Computed properties of In3P2Sb (Cm)

In3P2Sb was built from Ga3As2Sb (Cm; itself made from GaAs by substitution) by replacing As by P, then replacing Ga by In.

Method
The DFT code relaxed the cell in r2SCAN, with the DFT code's soft PAW datasets, plane waves to 500 eV, Gaussian smearing of 0.02 eV. A copy was also relaxed with the hybrid HSE06 and PBEsol.

Computing times, on virtual CPUs of a shared AMD EPYC server
Method | k-points | One run
r2SCAN | 6×3×6 | 2.4 min on 1 CPU
PBEsol | 6×3×6 | 92 s on 1 CPU
r2SCAN+SOC | 6×3×6 | 87 s on 4 CPUs
HSE06 | 4×2×4 | 98 s on 2 CPUs
HISS | 4×2×4 | 1.7 min on 2 CPUs
One run is the wall time to compute the 12-atom cell from scratch, at fixed geometry with those k-points, plus any analysis of its bands, orbitals and charges, which differs between methods. Semilocal runs correct the energies, forces and stresses of HSE06 and HISS for a coarse k-mesh, and a single run's time leaves them out.

Spin-orbit coupling is left out of the properties listed below, though the crystal holds Sb. The formation energy's elemental references include orthorhombic P. The HSE06 k-mesh is coarse, which can put its gap about 0.1 eV off.

Structure
data_In3P2Sb
_symmetry_space_group_name_H-M 'Cm'
_symmetry_Int_Tables_number 8
_cell_length_a 18.858
_cell_length_b 4.327
_cell_length_c 8.681
_cell_angle_alpha 90
_cell_angle_beta 103.44
_cell_angle_gamma 90
loop_
_atom_site_label
_atom_site_fract_x
_atom_site_fract_y
_atom_site_fract_z
In1 0.9964 0 0.0115
In2 0.6585 0 0.3457
In3 0.3427 0 0.173
In4 0.3352 0 0.6638
In5 0.9928 0 0.4877
In6 0.6757 0 0.8174
P1 0.4166 0 0.4592
P2 0.0783 0 0.297
P3 0.7548 0 0.6169
P4 0.4167 0 0.9577
Sb1 0.7497 0 0.1318
Sb2 0.0826 0 0.7884

Properties
Property | Method and value
Band gap (eV) | r2SCAN gives 0.00, HSE06 gives 0.25, PBEsol gives 0.00
Formation energy (eV/atom) | r2SCAN gives −0.281, HSE06 gives −0.250, PBEsol gives −0.118
Volume per atom (Å³) | r2SCAN gives 28.70, HSE06 gives 28.56, PBEsol gives 28.25
Bulk modulus (GPa) | PBEsol gives 56

It has no band gap in r2SCAN. The hybrid HISS in a DFT program disagrees on the band gap, giving 0.60 eV.

Stability
At 0 K, r2SCAN finds no imaginary vibration at the zone centre.